Relaxed structures: Pb5Se4Te

Films of Pb5Se4Te were cut with (001), (100) or (110) faces. Each has the bulk's composition, and bare surfaces. Indices refer to the conventional cell of the ordered crystal (I4/mmm). On the cubic axes of the simpler crystal in which Se and Te aren't told apart, (001) is of the type {100}, (100) is of the type {110} and (110) is of the type {100}. The in-plane lattice was held at the bulk's, and all atoms relaxed.

Pb5Se4Te (I4/mmm), relaxed in HSE06:
{"group": "I4/mmm", "cell": {"a": 4.422, "c": 31.192}, "sites": [["Pb", "2a", 0, 0, 0], ["Pb", "4e", 0, 0, 0.1998], ["Pb", "4e", 0, 0, 0.3963], ["Se", "4e", 0, 0, 0.1011], ["Se", "4e", 0, 0, 0.2988], ["Te", "2b", 0, 0, 0.5]]}

The (001) surface of Pb5Se4Te (I4/mmm), 15.4 Å film, relaxed in HSE06:
10
Lattice="4.4213 0 0 0 4.4213 0 0 0 25.4261" pbc="T T F"
Se 0 0 6.49
Pb 2.211 2.211 6.595
Pb 0 0 9.383
Se 2.211 2.211 9.473
Te 0 0 12.713
Pb 2.211 2.211 12.713
Pb 0 0 16.043
Se 2.211 2.211 15.953
Pb 2.211 2.211 18.831
Se 0 0 18.936

The (001) surface of Pb5Se4Te (I4/mmm), 15.4 Å film, relaxed in PBEsol:
10
Lattice="4.3713 0 0 0 4.3713 0 0 0 25.4261" pbc="T T F"
Se 0 0 6.551
Pb 2.186 2.186 6.675
Pb 0 0 9.447
Se 2.186 2.186 9.552
Te 0 0 12.713
Pb 2.186 2.186 12.713
Se 2.186 2.186 15.874
Pb 0 0 15.98
Pb 2.186 2.186 18.751
Se 0 0 18.875

The (001) surface of Pb5Se4Te (I4/mmm), 15.4 Å film, relaxed in r2SCAN:
10
Lattice="4.4271 0 0 0 4.4271 0 0 0 25.4261" pbc="T T F"
Se 0 0 6.485
Pb 2.214 2.214 6.585
Pb 0 0 9.383
Se 2.214 2.214 9.47
Te 0 0 12.713
Pb 2.214 2.214 12.713
Pb 0 0 16.043
Se 2.214 2.214 15.956
Pb 2.214 2.214 18.841
Se 0 0 18.941

The (100) surface of Pb5Se4Te (I4/mmm), 8.7 Å film, relaxed in HSE06:
40
Lattice="4.4213 0 0 0 31.195 0 0 0 19.5567" pbc="T T F"
Te 2.211 0 5.76
Pb 2.211 3.287 6.287
Pb 2.211 27.908 6.287
Se 2.211 6.34 6.53
Se 2.211 24.855 6.53
Pb 2.211 9.419 6.659
Pb 2.211 21.776 6.659
Se 2.211 12.491 6.893
Pb 2.211 15.597 6.887
Se 2.211 18.704 6.893
Pb 0 0 7.83
Se 0 3.105 8.087
Se 0 28.09 8.087
Pb 0 6.225 8.354
Pb 0 24.97 8.354
Se 0 9.29 8.467
Se 0 21.905 8.467
Pb 0 12.377 8.715
Pb 0 18.818 8.715
Te 0 15.597 8.933
Te 2.211 0 10.624
Pb 2.211 3.22 10.841
Pb 2.211 27.975 10.841
Se 2.211 6.308 11.09
Se 2.211 24.887 11.09
Pb 2.211 9.372 11.203
Pb 2.211 21.823 11.203
Se 2.211 12.493 11.469
Se 2.211 18.702 11.469
Pb 2.211 15.597 11.727
Pb 0 0 12.669
Se 0 3.107 12.664
Se 0 28.088 12.664
Pb 0 6.179 12.897
Pb 0 25.016 12.897
Se 0 9.258 13.027
Se 0 21.937 13.027
Pb 0 12.31 13.27
Pb 0 18.885 13.27
Te 0 15.597 13.796

The (100) surface of Pb5Se4Te (I4/mmm), 8.7 Å film, relaxed in PBEsol:
40
Lattice="4.3713 0 0 0 30.8419 0 0 0 19.5567" pbc="T T F"
Te 2.186 0 5.781
Pb 2.186 3.229 6.412
Pb 2.186 27.612 6.412
Se 2.186 6.265 6.542
Se 2.186 24.577 6.542
Pb 2.186 9.299 6.784
Pb 2.186 21.543 6.784
Se 2.186 12.354 6.904
Se 2.186 18.488 6.904
Pb 2.186 15.421 6.99
Pb 0 0 7.872
Se 0 3.049 8.238
Se 0 27.793 8.238
Pb 0 6.143 8.395
Pb 0 24.699 8.395
Se 0 9.174 8.616
Se 0 21.668 8.616
Pb 0 12.242 8.749
Pb 0 18.6 8.749
Te 0 15.421 9.058
Te 2.186 0 10.499
Pb 2.186 3.179 10.807
Pb 2.186 27.663 10.807
Se 2.186 6.247 10.94
Se 2.186 24.595 10.94
Pb 2.186 9.278 11.161
Pb 2.186 21.564 11.161
Se 2.186 12.372 11.319
Se 2.186 18.47 11.319
Pb 2.186 15.421 11.685
Pb 0 0 12.567
Se 0 3.067 12.652
Se 0 27.775 12.652
Pb 0 6.122 12.773
Pb 0 24.72 12.773
Se 0 9.156 13.015
Se 0 21.686 13.015
Pb 0 12.192 13.144
Pb 0 18.65 13.144
Te 0 15.421 13.776

The (100) surface of Pb5Se4Te (I4/mmm), 8.7 Å film, relaxed in r2SCAN:
40
Lattice="4.4271 0 0 0 31.2363 0 0 0 19.5567" pbc="T T F"
Te 2.214 0 5.758
Pb 2.214 3.294 6.285
Pb 2.214 27.942 6.285
Se 2.214 6.343 6.555
Pb 2.214 9.427 6.649
Pb 2.214 21.81 6.649
Se 2.214 24.893 6.555
Se 2.214 12.502 6.905
Pb 2.214 15.618 6.878
Se 2.214 18.734 6.905
Pb 0 0 7.834
Se 0 3.105 8.093
Se 0 28.131 8.093
Pb 0 6.227 8.385
Pb 0 25.009 8.385
Se 0 9.296 8.461
Se 0 21.94 8.461
Pb 0 12.388 8.733
Pb 0 18.848 8.733
Te 0 15.618 8.931
Te 2.214 0 10.626
Pb 2.214 3.23 10.824
Pb 2.214 28.007 10.824
Se 2.214 6.322 11.095
Se 2.214 24.914 11.095
Pb 2.214 9.391 11.172
Pb 2.214 21.845 11.172
Se 2.214 12.513 11.464
Se 2.214 18.723 11.464
Pb 2.214 15.618 11.722
Pb 0 0 12.679
Se 0 3.116 12.652
Se 0 28.12 12.652
Pb 0 6.191 12.908
Pb 0 25.045 12.908
Se 0 9.275 13.002
Se 0 21.961 13.002
Pb 0 12.324 13.271
Pb 0 18.912 13.271
Te 0 15.618 13.799

The (110) surface of Pb5Se4Te (I4/mmm), 12.4 Å film, relaxed in HSE06:
40
Lattice="15.9077 -0.0001 0 -1.2288 6.1307 0 0 0 22.2726" pbc="T T F"
Te 0 0 6.179
Se 6.16 1.235 6.545
Se 12.218 2.449 6.544
Pb -0.614 3.065 6.471
Se 2.461 3.682 6.544
Se 8.519 4.896 6.545
Pb 3.158 0.633 6.586
Pb 9.17 1.838 6.599
Pb 5.509 4.293 6.599
Pb 11.521 5.498 6.586
Pb 0 0 9.308
Se 3.061 0.614 9.426
Pb 6.116 1.226 9.409
Se 9.132 1.83 9.445
Pb 12.145 2.434 9.398
Pb 2.534 3.696 9.398
Se 5.547 4.3 9.445
Pb 8.563 4.905 9.409
Se 11.618 5.517 9.426
Te -0.614 3.065 9.539
Te 0 0 12.734
Se 6.162 1.235 12.828
Se 12.232 2.452 12.846
Se 2.447 3.679 12.846
Se 8.517 4.896 12.828
Pb 3.149 0.631 12.874
Pb 9.177 1.839 12.864
Pb 5.502 4.291 12.864
Pb 11.53 5.5 12.874
Pb -0.614 3.065 12.964
Se 3.076 0.616 15.729
Pb 6.124 1.227 15.673
Se 9.133 1.831 15.728
Pb 12.135 2.432 15.686
Pb 2.543 3.698 15.686
Se 5.546 4.3 15.728
Pb 8.555 4.903 15.673
Se 11.603 5.514 15.729
Pb 0 0 15.802
Te -0.614 3.065 16.094

The (110) surface of Pb5Se4Te (I4/mmm), 12.4 Å film, relaxed in PBEsol:
40
Lattice="15.7277 -0.0001 0 -1.2149 6.0614 0 0 0 22.2726" pbc="T T F"
Te 0 0 6.221
Pb -0.607 3.031 6.532
Se 6.09 1.221 6.589
Se 12.081 2.422 6.594
Se 2.431 3.64 6.594
Se 8.423 4.841 6.589
Pb 3.124 0.626 6.673
Pb 9.071 1.818 6.683
Pb 5.442 4.243 6.683
Pb 11.389 5.435 6.673
Pb 0 0 9.349
Se 3.022 0.606 9.531
Pb 6.042 1.211 9.481
Se 9.026 1.809 9.545
Pb 12.007 2.407 9.475
Pb 2.505 3.655 9.475
Se 5.487 4.252 9.545
Pb 8.471 4.85 9.481
Se 11.491 5.456 9.531
Te -0.607 3.031 9.597
Te 0 0 12.675
Se 6.094 1.221 12.727
Se 12.099 2.425 12.742
Se 2.414 3.636 12.742
Se 8.419 4.84 12.727
Pb 3.113 0.624 12.798
Pb 9.078 1.82 12.791
Pb 5.434 4.242 12.791
Pb 11.4 5.437 12.798
Pb -0.607 3.031 12.924
Pb 6.049 1.212 15.589
Pb 11.996 2.404 15.6
Pb 2.516 3.657 15.6
Pb 8.463 4.849 15.589
Pb 0 0 15.741
Se 3.039 0.609 15.679
Se 9.03 1.81 15.683
Se 5.483 4.251 15.683
Se 11.474 5.452 15.679
Te -0.607 3.031 16.051

The (110) surface of Pb5Se4Te (I4/mmm), 12.4 Å film, relaxed in r2SCAN:
40
Lattice="15.9288 0 0 -1.2304 6.1387 0 0 0 22.2726" pbc="T T F"
Te 0 0 6.169
Pb -0.615 3.069 6.466
Pb 3.166 0.635 6.585
Se 6.169 1.237 6.552
Pb 9.183 1.841 6.6
Se 12.233 2.452 6.551
Se 2.466 3.687 6.551
Pb 5.516 4.298 6.6
Se 8.529 4.902 6.552
Pb 11.532 5.504 6.585
Pb 0 0 9.309
Se 3.065 0.614 9.436
Pb 6.123 1.227 9.428
Pb 12.159 2.437 9.417
Pb 2.539 3.702 9.417
Pb 8.576 4.911 9.428
Se 11.633 5.524 9.436
Se 9.142 1.832 9.456
Te -0.615 3.069 9.546
Se 5.556 4.306 9.456
Te 0 0 12.727
Se 6.172 1.237 12.817
Pb 9.191 1.842 12.845
Se 12.248 2.455 12.837
Se 2.45 3.684 12.837
Pb 5.508 4.297 12.845
Se 8.527 4.902 12.817
Pb 3.154 0.632 12.855
Pb 11.544 5.506 12.855
Pb -0.615 3.069 12.963
Se 3.081 0.618 15.722
Pb 6.131 1.229 15.673
Se 9.144 1.833 15.721
Pb 12.147 2.435 15.688
Pb 2.551 3.704 15.688
Se 5.554 4.306 15.721
Pb 8.568 4.91 15.673
Se 11.617 5.521 15.722
Pb 0 0 15.806
Te -0.615 3.069 16.104
